Relaxed structures: VCrP2Se8

Sheets with different numbers of (001) layers were taken from layered VCrP2Se8, stacked as in the bulk. Indices refer to the conventional cell of the ordered crystal (C2). Each sheet stands free in vacuum, and its atoms and in-plane lattice relaxed.

A sheet of VCrP2Se8 (C2), 1 layer, spin-polarized, relaxed in r2SCAN+rVV10:
12
Lattice="6.903 0.0616 0 -2.6989 6.3539 0 0 0 16.964" pbc="T T F"
Se 3.49 2.462 6.531
Se -1.413 5.477 6.494
Se 0.12 2.255 7.167
P 5.166 3.585 7.405
Se 1.992 5.685 7.514
Cr 0.018 0.027 8.482
V 2.135 3.258 8.482
Se 4.417 4.095 9.45
P 1.225 6.167 9.559
Se 2.02 1.01 9.797
Se 0.865 4.182 10.433
Se 5.585 0.891 10.47

A sheet of VCrP2Se8 (C2), 2 layers, spin-polarized, relaxed in r2SCAN+rVV10:
24
Lattice="6.911 0.0518 0 -2.7111 6.3573 0 0 0 23.3751" pbc="T T F"
Se 3.481 2.483 6.496
Se -1.43 5.47 6.466
Se 0.108 2.252 7.131
P 5.183 3.578 7.404
Se 1.973 5.688 7.481
Cr 0.006 0.025 8.449
V 2.167 3.234 8.418
Se 4.405 4.088 9.438
P 1.208 6.153 9.533
Se 2.01 1.02 9.752
Se 5.582 0.9 10.419
Se 0.858 4.191 10.417
Se 3.395 2.529 12.958
Se -1.508 5.546 12.957
Se 0.028 2.319 13.623
P 5.054 3.633 13.842
Se 1.885 5.739 13.937
Cr 6.827 0.136 14.926
V 1.995 3.347 14.957
Se 4.323 4.148 15.895
P 1.107 6.25 15.971
Se 1.917 1.067 16.244
Se 5.481 0.941 16.909
Se 0.782 4.252 16.879
